Relaxed structures: Mg5ZnCdSe7

One point defect at a time was put into Mg5ZnCdSe7: Se vacancy (site 2 of 7); Mg vacancy (site 3 of 5); Cd interstitial. The perfect cell has 28 atoms. Its lattice was held, and the atoms relaxed.

A neutral Se vacancy (site 2 of 7) in Mg5ZnCdSe7 (Imm2), 28-atom cell, relaxed in r2SCAN (VASP):
27
Lattice="3.8702 5.4903 0 -3.8702 5.4903 0 -1.9351 -2.7452 13.5716" pbc="T T T"
Se -1.935 5.49 0.034
Se 1.935 5.49 0.101
Mg -1.725 8.239 0.09
Mg 1.725 8.232 0.09
Se 0 2.745 1.82
Zn -3.838 5.482 1.836
Zn -0.033 5.498 1.836
Se 0 8.235 2.052
Se -1.935 5.49 3.783
Mg -1.9 2.746 3.887
Mg 1.9 2.744 3.887
Se 1.935 5.49 3.865
Mg -0.032 -0.015 5.75
Mg 0.032 5.505 5.75
Se 0 2.745 5.818
Se 0 8.235 5.841
Se -1.935 5.49 7.637
Mg -1.946 2.742 7.8
Mg -1.924 8.238 7.8
Se -1.935 0 7.904
Mg -3.643 5.49 9.636
Mg -0.227 5.49 9.636
Se -3.87 2.745 9.73
Se 0 2.745 9.727
Cd -1.934 -1.617 11.628
Cd -1.936 1.617 11.628
Se -1.935 5.49 11.657

A neutral Se vacancy (site 2 of 7) in Mg5ZnCdSe7 (Imm2), 28-atom cell, relaxed in PBEsol (VASP):
27
Lattice="3.8541 5.4614 0 -3.8541 5.4614 0 -1.927 -2.7307 13.5059" pbc="T T T"
Se -1.927 5.461 0.024
Se 1.927 5.461 0.094
Mg -1.739 8.194 0.071
Mg 1.739 8.19 0.071
Se 0 2.731 1.805
Zn -3.823 5.439 1.825
Zn -0.031 5.484 1.825
Se 0 8.192 2.038
Se -1.927 5.461 3.735
Se 1.927 5.461 3.811
Mg -1.889 2.734 3.864
Mg 1.889 2.728 3.864
Mg -0.036 -0.015 5.716
Mg 0.036 5.476 5.716
Se 0 2.731 5.8
Se 0 8.192 5.814
Se -1.927 5.461 7.593
Mg -1.94 2.737 7.777
Mg -1.914 8.185 7.777
Se -1.927 0 7.869
Mg -3.646 5.461 9.604
Mg -0.208 5.462 9.604
Se -3.854 2.731 9.711
Se 0 2.731 9.708
Cd -1.927 -1.612 11.587
Cd -1.927 1.612 11.587
Se -1.927 5.461 11.6

A neutral Se vacancy (site 2 of 7) in Mg5ZnCdSe7 (Imm2), 28-atom cell, relaxed in LDA (CP2K):
27
Lattice="3.8455 5.4425 0 -3.8455 5.4425 0 -1.9227 -2.7212 13.4695" pbc="T T T"
Se -1.923 5.442 0.037
Mg -1.752 8.162 0.042
Mg 1.752 8.166 0.042
Se 1.923 5.442 0.114
Se 0 2.721 1.799
Zn -3.818 5.414 1.823
Zn -0.028 5.471 1.823
Se 0 8.164 2.014
Se -1.923 5.442 3.7
Se 1.923 5.442 3.795
Mg -1.888 2.719 3.855
Mg 1.888 2.724 3.855
Mg -0.023 -0.023 5.688
Mg 0.023 5.466 5.688
Se 0 2.721 5.789
Se 0 8.164 5.807
Se -1.923 5.442 7.578
Se -1.923 0 7.843
Mg -1.929 2.729 7.777
Mg -1.917 8.156 7.777
Mg -3.673 5.442 9.576
Mg -0.173 5.443 9.576
Se -3.845 2.721 9.692
Se 0 2.721 9.697
Cd -1.922 -1.661 11.573
Cd -1.924 1.661 11.573
Se -1.923 5.442 11.555

A neutral Mg vacancy (site 3 of 5) in Mg5ZnCdSe7 (Imm2), 28-atom cell, relaxed in r2SCAN (VASP):
27
Lattice="3.8702 5.4903 0 -3.8702 5.4903 0 -1.9351 -2.7452 13.5716" pbc="T T T"
Mg -1.935 2.745 0.039
Mg 1.935 2.745 0.1
Se -2.167 5.492 0.119
Se 2.167 5.489 0.119
Se -0.034 3.053 1.84
Se 0.034 7.928 1.84
Zn 0 0 2.114
Zn 0 5.49 2.381
Mg -1.935 2.745 3.844
Se -2.052 5.398 3.857
Se 2.052 5.583 3.857
Mg 0 0 5.826
Se -0.012 2.794 5.799
Mg 0 5.49 5.812
Se 0.012 8.187 5.799
Mg -1.935 2.745 7.604
Mg 1.935 2.745 7.592
Se -1.925 0.003 7.747
Se -1.946 5.487 7.747
Se -3.904 2.74 9.597
Se 0.033 2.751 9.597
Mg 0 0 9.658
Mg 0 5.49 9.653
Se -1.927 0.101 11.625
Cd 1.935 2.745 11.562
Se -1.943 5.39 11.625
Cd -1.935 2.745 11.66

A neutral Mg vacancy (site 3 of 5) in Mg5ZnCdSe7 (Imm2), 28-atom cell, relaxed in PBEsol (VASP):
27
Lattice="3.8541 5.4614 0 -3.8541 5.4614 0 -1.927 -2.7307 13.5059" pbc="T T T"
Mg -1.927 2.731 0.047
Mg 1.927 2.731 0.084
Se -2.133 5.464 0.134
Se 2.133 5.459 0.134
Se -0.024 3.011 1.85
Se 0.024 7.912 1.85
Zn 0 0 2.082
Zn 0 5.461 2.307
Mg -1.927 2.731 3.817
Se -2.042 5.389 3.82
Se 2.042 5.533 3.82
Mg 0 0 5.795
Se 0 2.774 5.753
Mg 0 5.461 5.761
Se 0 8.149 5.753
Mg -1.927 2.731 7.561
Mg 1.927 2.731 7.572
Se -1.921 0.006 7.709
Se -1.934 5.456 7.709
Mg 0 0 9.621
Se -3.889 2.726 9.57
Se 0.035 2.735 9.57
Mg 0 5.461 9.619
Cd 1.927 2.731 11.536
Se -1.919 0.096 11.578
Cd -1.927 2.731 11.615
Se -1.935 5.365 11.578

A neutral Mg vacancy (site 3 of 5) in Mg5ZnCdSe7 (Imm2), 28-atom cell, relaxed in LDA (CP2K):
27
Lattice="3.8455 5.4425 0 -3.8455 5.4425 0 -1.9227 -2.7212 13.4695" pbc="T T T"
Mg -1.923 2.721 0.074
Mg 1.923 2.721 0.071
Se -2.124 5.446 0.136
Se 2.124 5.439 0.136
Se -0.011 3.001 1.856
Se 0.011 7.884 1.856
Zn 0 0 2.054
Zn 0 5.442 2.244
Mg -1.923 2.721 3.817
Se -2.036 5.365 3.773
Se 2.036 5.52 3.773
Mg 0 0 5.738
Mg 0 5.442 5.725
Se 0.002 2.767 5.76
Se -0.002 8.118 5.76
Mg -1.923 2.721 7.555
Mg 1.923 2.721 7.591
Se -1.912 0.006 7.68
Se -1.933 5.437 7.68
Mg 0 0 9.58
Se -3.884 2.716 9.578
Se 0.039 2.727 9.578
Mg 0 5.442 9.584
Se -1.917 0.101 11.548
Cd 1.923 2.721 11.528
Se -1.928 5.342 11.548
Cd -1.923 2.721 11.598

A neutral Cd interstitial in Mg5ZnCdSe7 (Imm2), 28-atom cell, relaxed in r2SCAN (VASP):
29
Lattice="3.8702 5.4903 0 -3.8702 5.4903 0 -1.9351 -2.7452 13.5716" pbc="T T T"
Cd -0.001 0.464 1.032
Zn -0.006 5.445 1.719
Se 0.001 7.924 1.81
Se 0 2.985 1.854
Zn -3.862 4.61 3.005
Mg -1.83 2.495 3.778
Mg -2.039 7.993 3.779
Se -1.804 5.349 4.016
Se 1.815 5.344 4.019
Se 0.003 8.123 5.624
Se -0.001 2.575 5.699
Mg 0 5.325 5.908
Mg -3.868 5.38 5.87
Mg -1.955 2.636 7.521
Mg -1.916 8.119 7.504
Se -1.933 -0.107 7.707
Se -1.938 5.382 7.707
Se -3.886 2.664 9.339
Se 0.013 2.666 9.335
Mg -3.881 5.423 9.578
Mg 0.009 5.415 9.576
Cd -1.932 2.705 11.199
Cd -1.943 8.192 11.345
Se -1.936 -0.094 11.511
Se -1.936 5.502 11.469
Se -3.671 2.716 13.253
Se -0.203 2.715 13.259
Mg -3.813 5.537 13.397
Mg -0.06 5.538 13.397

A neutral Cd interstitial in Mg5ZnCdSe7 (Imm2), 28-atom cell, relaxed in PBEsol (VASP):
29
Lattice="3.8541 5.4614 0 -3.8541 5.4614 0 -1.927 -2.7307 13.5059" pbc="T T T"
Cd 0.003 0.41 1.046
Zn -0.01 5.417 1.736
Se 0 2.951 1.821
Se 0 7.894 1.786
Zn -3.854 4.544 3.054
Mg -1.814 2.482 3.727
Mg -2.041 7.947 3.731
Se -1.77 5.321 3.964
Se 1.771 5.32 3.967
Se 0.004 8.093 5.567
Se -0.004 2.565 5.658
Mg -3.852 5.362 5.844
Mg -0.001 5.303 5.897
Mg -1.949 2.629 7.484
Mg -1.903 8.085 7.452
Se -1.921 -0.099 7.67
Se -1.933 5.359 7.673
Se -3.878 2.656 9.3
Se 0.024 2.659 9.291
Mg 0.01 5.391 9.547
Mg -3.862 5.399 9.552
Cd -1.919 2.696 11.131
Cd -1.937 8.153 11.315
Se -1.926 5.476 11.422
Se -1.927 -0.085 11.46
Se -3.64 2.709 13.197
Se -0.215 2.709 13.208
Mg -3.81 5.498 13.336
Mg -0.042 5.498 13.337
